Crystal record: Cs3CoO3 (P21/c)

The starting structure is that of Cs3AlO3 (P21/c), with Al replaced by Co.

VASP relaxed the atoms and the lattice in PBE+U, with PBE PAW potentials (O, Co, Cs_sv), a 520 eV cutoff, Gaussian smearing of 0.05 eV, U = 3.32 eV on Co d and 3×2×4 k-points along the computed cell's own vectors. r2SCAN was run once at that geometry, with no U, from the same starting spins. The spins are collinear and spin–orbit coupling is left out, so no moment has an orbital part. An atom's moment is the part within a sphere round it, so the atoms' moments needn't add up to the cell's. In a test, such moments on V to Ni lay typically 0.2 to 0.4 μB from measured ordered moments. In a test, a search of spin orders like the one below ended with antiparallel spins for three in four known antiferromagnets, and with parallel ones for seven in eight ferromagnets.

Computing times, on virtual CPUs of a shared server
Method | k-points | Work | Runs | Total CPU time
PBE+U (VASP) | 3×2×4 | 1 cell of 28 atoms, relaxed | 18 | 22 h
r2SCAN (VASP) | 3×2×4 | 1 cell of 28 atoms, fixed geometry | 1 | 2.8 h
A total includes any relaxation, mostly from another method's geometry, and further runs for band edges, spin states, other properties or references, whose cells and meshes can differ.

The PBE+U formation energy is against the pure elements, each relaxed by the same method but with no U on Co. It includes the fitted corrections of Wang et al. (2021) that the Materials Project uses: −0.687 eV for each O and −1.638 eV for each Co. In a test on known compounds, such values lay typically 0.05 eV per atom from measured enthalpies, and over 0.18 in one case of ten. It doesn't show whether the crystal is stable against other compounds.

The crystal is monoclinic, P21/c (No. 14), with a = 8.002 Å, b = 13.470 Å, c = 7.247 Å, β = 113.0°. These and the sites are of the conventional cell, and the computed one has 28 atoms.

Element | Site | Position | Spin moment in PBE+U (μB) | Spin moment in r2SCAN (μB)
O | 4e | 0.3442, 0.0910, 0.2037 | 0.27 | 0.31
O | 4e | 0.0855, 0.9107, 0.0182 | 0.27 | 0.31
O | 4e | 0.1637, 0.4217, 0.2419 | 0.28 | 0.31
Co | 4e | 0.1528, 0.4506, 0.4813 | 2.90 | 2.84
Cs | 4e | 0.0888, 0.2016, 0.3513 | 0.00 | 0.00
Cs | 4e | 0.5387, 0.3567, 0.4411 | 0.00 | 0.00
Cs | 4e | 0.7464, 0.4422, 0.0330 | 0.01 | 0.00

Property | Method and value
Net spin moment of the 28-atom cell | PBE+U gives 16.00 μB, r2SCAN gives 16.02 μB
Formation energy | PBE+U gives −1.470 eV/atom
Volume | PBE+U gives 25.67 Å³ per atom

In PBE+U the state given has parallel spins, and a gap at the computed k-points. Its spins started with sizes of 4 μB on Co. The crystal was first relaxed from a start with parallel spins, and two other patterns of signs were then tried at that geometry. The first state is the one given. The nearest other had antiparallel spins that cancel, and lay within 1 meV per atom of Co of it, above or below. So small a difference leaves the true order open. The relaxation kept the symmetry of the atoms and their starting spins. Any distortions of under 0.02 Å were then averaged out.